Relaxed structures: Zr3TiRh4

In Zr3TiRh4, one Zr atom in 12 (12-fold site) was replaced by Na, Hf or Ta. All runs used one cell of 32 atoms, in which the atoms and the lattice relaxed.

Zr3TiRh4 (P4/mmm), relaxed in r2SCAN (doubtful: the k-mesh, or the interpolation on it, may be too coarse):
{"group": "P4/mmm", "cell": {"a": 3.155, "c": 13.571}, "sites": [["Rh", "2h", 0.5, 0.5, 0.1287], ["Rh", "2h", 0.5, 0.5, 0.3917], ["Ti", "1b", 0, 0, 0.5], ["Zr", "1a", 0, 0, 0], ["Zr", "2g", 0, 0, 0.2578]]}

Zr3TiRh4 (P4/mmm), relaxed in PBEsol (doubtful: the k-mesh, or the interpolation on it, may be too coarse):
{"group": "P4/mmm", "cell": {"a": 3.119, "c": 13.562}, "sites": [["Rh", "2h", 0.5, 0.5, 0.1278], ["Rh", "2h", 0.5, 0.5, 0.3921], ["Ti", "1b", 0, 0, 0.5], ["Zr", "1a", 0, 0, 0], ["Zr", "2g", 0, 0, 0.2577]]}

Zr3TiRh4 (P4/mmm), relaxed in HSE06:
{"group": "P4/mmm", "cell": {"a": 3.064, "c": 14.23}, "sites": [["Rh", "2h", 0.5, 0.5, 0.1203], ["Rh", "2h", 0.5, 0.5, 0.395], ["Ti", "1b", 0, 0, 0.5], ["Zr", "1a", 0, 0, 0], ["Zr", "2g", 0, 0, 0.2559]]}

Zr3TiRh4 (P4/mmm), relaxed in HSE12s (doubtful: it relaxed to a cell whose proportions differ from the given one's by over 8%):
{"group": "P4/mmm", "cell": {"a": 3.058, "c": 14.22}, "sites": [["Rh", "2h", 0.5, 0.5, 0.1204], ["Rh", "2h", 0.5, 0.5, 0.3953], ["Ti", "1b", 0, 0, 0.5], ["Zr", "1a", 0, 0, 0], ["Zr", "2g", 0, 0, 0.2558]]}

Na substituting for Zr (12-fold site) in Zr3TiRh4 (P4/mmm), 1 in 12, relaxed in r2SCAN:
{"group": "I4/mmm", "cell": {"a": 6.293, "c": 27.148}, "sites": [["Na", "2a", 0, 0, 0], ["Rh", "16m", 0.2442, 0.2442, 0.4347], ["Rh", "16m", 0.2478, 0.2478, 0.1956], ["Ti", "4d", 0, 0.5, 0.25], ["Ti", "4e", 0, 0, 0.2505], ["Zr", "2b", 0, 0, 0.5], ["Zr", "4c", 0, 0.5, 0], ["Zr", "4e", 0, 0, 0.1272], ["Zr", "4e", 0, 0, 0.3709], ["Zr", "8g", 0, 0.5, 0.1288]]}

Na substituting for Zr (12-fold site) in Zr3TiRh4 (P4/mmm), 1 in 12, relaxed in PBEsol:
{"group": "I4/mmm", "cell": {"a": 6.232, "c": 27.039}, "sites": [["Na", "2a", 0, 0, 0], ["Rh", "16m", 0.2449, 0.2449, 0.4352], ["Rh", "16m", 0.2477, 0.2477, 0.1957], ["Ti", "4d", 0, 0.5, 0.25], ["Ti", "4e", 0, 0, 0.2506], ["Zr", "2b", 0, 0, 0.5], ["Zr", "4c", 0, 0.5, 0], ["Zr", "4e", 0, 0, 0.1273], ["Zr", "4e", 0, 0, 0.371], ["Zr", "8g", 0, 0.5, 0.1286]]}

Na substituting for Zr (12-fold site) in Zr3TiRh4 (P4/mmm), 1 in 12, relaxed in HSE06:
{"group": "I4/mmm", "cell": {"a": 6.241, "c": 27.332}, "sites": [["Na", "2a", 0, 0, 0], ["Rh", "16m", 0.244, 0.244, 0.4348], ["Rh", "16m", 0.2474, 0.2474, 0.1961], ["Ti", "4d", 0, 0.5, 0.25], ["Ti", "4e", 0, 0, 0.2508], ["Zr", "2b", 0, 0, 0.5], ["Zr", "4c", 0, 0.5, 0], ["Zr", "4e", 0, 0, 0.1271], ["Zr", "4e", 0, 0, 0.3717], ["Zr", "8g", 0, 0.5, 0.1285]]}

Na substituting for Zr (12-fold site) in Zr3TiRh4 (P4/mmm), 1 in 12, relaxed in HSE12s:
{"group": "I4/mmm", "cell": {"a": 6.133, "c": 28.05}, "sites": [["Na", "2a", 0, 0, 0], ["Rh", "16m", 0.247, 0.247, 0.4372], ["Rh", "16m", 0.2473, 0.2473, 0.1969], ["Ti", "4d", 0, 0.5, 0.25], ["Ti", "4e", 0, 0, 0.2516], ["Zr", "2b", 0, 0, 0.5], ["Zr", "4c", 0, 0.5, 0], ["Zr", "4e", 0, 0, 0.1276], ["Zr", "4e", 0, 0, 0.3738], ["Zr", "8g", 0, 0.5, 0.1266]]}

Hf substituting for Zr (12-fold site) in Zr3TiRh4 (P4/mmm), 1 in 12, relaxed in r2SCAN:
{"group": "I4/mmm", "cell": {"a": 6.233, "c": 27.742}, "sites": [["Hf", "2a", 0, 0, 0], ["Rh", "16m", 0.2486, 0.2486, 0.0614], ["Rh", "16m", 0.2498, 0.2498, 0.1966], ["Ti", "4d", 0, 0.5, 0.25], ["Ti", "4e", 0, 0, 0.25], ["Zr", "2b", 0, 0, 0.5], ["Zr", "4c", 0, 0.5, 0], ["Zr", "4e", 0, 0, 0.1283], ["Zr", "4e", 0, 0, 0.3715], ["Zr", "8g", 0, 0.5, 0.1285]]}

Hf substituting for Zr (12-fold site) in Zr3TiRh4 (P4/mmm), 1 in 12, relaxed in PBEsol:
{"group": "I4/mmm", "cell": {"a": 6.185, "c": 27.525}, "sites": [["Hf", "2a", 0, 0, 0], ["Rh", "16m", 0.2487, 0.2487, 0.062], ["Rh", "16m", 0.2498, 0.2498, 0.1965], ["Ti", "4d", 0, 0.5, 0.25], ["Ti", "4e", 0, 0, 0.25], ["Zr", "2b", 0, 0, 0.5], ["Zr", "4c", 0, 0.5, 0], ["Zr", "4e", 0, 0, 0.1285], ["Zr", "4e", 0, 0, 0.3714], ["Zr", "8g", 0, 0.5, 0.1286]]}

Hf substituting for Zr (12-fold site) in Zr3TiRh4 (P4/mmm), 1 in 12, relaxed in HSE06:
{"group": "I4/mmm", "cell": {"a": 6.125, "c": 28.481}, "sites": [["Hf", "2a", 0, 0, 0], ["Rh", "16m", 0.2493, 0.2493, 0.0597], ["Rh", "16m", 0.2499, 0.2499, 0.3025], ["Ti", "4d", 0, 0.5, 0.25], ["Ti", "4e", 0, 0, 0.2499], ["Zr", "2b", 0, 0, 0.5], ["Zr", "4c", 0, 0.5, 0], ["Zr", "4e", 0, 0, 0.1275], ["Zr", "4e", 0, 0, 0.372], ["Zr", "8g", 0, 0.5, 0.128]]}

Hf substituting for Zr (12-fold site) in Zr3TiRh4 (P4/mmm), 1 in 12, relaxed in HSE12s:
{"group": "I4/mmm", "cell": {"a": 6.113, "c": 28.446}, "sites": [["Hf", "2a", 0, 0, 0], ["Rh", "16m", 0.2493, 0.2493, 0.0598], ["Rh", "16m", 0.25, 0.25, 0.3024], ["Ti", "4d", 0, 0.5, 0.25], ["Ti", "4e", 0, 0, 0.2499], ["Zr", "2b", 0, 0, 0.5], ["Zr", "4c", 0, 0.5, 0], ["Zr", "4e", 0, 0, 0.1276], ["Zr", "4e", 0, 0, 0.3721], ["Zr", "8g", 0, 0.5, 0.128]]}

Ta substituting for Zr (12-fold site) in Zr3TiRh4 (P4/mmm), 1 in 12, relaxed in r2SCAN:
{"group": "I4/mmm", "cell": {"a": 6.142, "c": 28.402}, "sites": [["Rh", "16m", 0.2463, 0.2463, 0.0596], ["Rh", "16m", 0.2497, 0.2497, 0.3028], ["Ta", "2a", 0, 0, 0], ["Ti", "4d", 0, 0.5, 0.25], ["Ti", "4e", 0, 0, 0.2498], ["Zr", "2b", 0, 0, 0.5], ["Zr", "4c", 0, 0.5, 0], ["Zr", "4e", 0, 0, 0.1283], ["Zr", "4e", 0, 0, 0.3719], ["Zr", "8g", 0, 0.5, 0.1279]]}

Ta substituting for Zr (12-fold site) in Zr3TiRh4 (P4/mmm), 1 in 12, relaxed in PBEsol:
{"group": "I4/mmm", "cell": {"a": 6.084, "c": 28.249}, "sites": [["Rh", "16m", 0.2466, 0.2466, 0.0608], ["Rh", "16m", 0.2497, 0.2497, 0.303], ["Ta", "2a", 0, 0, 0], ["Ti", "4d", 0, 0.5, 0.25], ["Ti", "4e", 0, 0, 0.2498], ["Zr", "2b", 0, 0, 0.5], ["Zr", "4c", 0, 0.5, 0], ["Zr", "4e", 0, 0, 0.1285], ["Zr", "4e", 0, 0, 0.3718], ["Zr", "8g", 0, 0.5, 0.1281]]}

Ta substituting for Zr (12-fold site) in Zr3TiRh4 (P4/mmm), 1 in 12, relaxed in HSE06:
{"group": "I4/mmm", "cell": {"a": 6.104, "c": 28.561}, "sites": [["Rh", "16m", 0.2464, 0.2464, 0.0584], ["Rh", "16m", 0.25, 0.25, 0.3025], ["Ta", "2a", 0, 0, 0], ["Ti", "4d", 0, 0.5, 0.25], ["Ti", "4e", 0, 0, 0.25], ["Zr", "2b", 0, 0, 0.5], ["Zr", "4c", 0, 0.5, 0], ["Zr", "4e", 0, 0, 0.1286], ["Zr", "4e", 0, 0, 0.3718], ["Zr", "8g", 0, 0.5, 0.1275]]}

Ta substituting for Zr (12-fold site) in Zr3TiRh4 (P4/mmm), 1 in 12, relaxed in HSE12s:
{"group": "I4/mmm", "cell": {"a": 6.092, "c": 28.52}, "sites": [["Rh", "16m", 0.2464, 0.2464, 0.0583], ["Rh", "16m", 0.25, 0.25, 0.3023], ["Ta", "2a", 0, 0, 0], ["Ti", "4d", 0, 0.5, 0.25], ["Ti", "4e", 0, 0, 0.25], ["Zr", "2b", 0, 0, 0.5], ["Zr", "4c", 0, 0.5, 0], ["Zr", "4e", 0, 0, 0.1285], ["Zr", "4e", 0, 0, 0.3719], ["Zr", "8g", 0, 0.5, 0.1275]]}
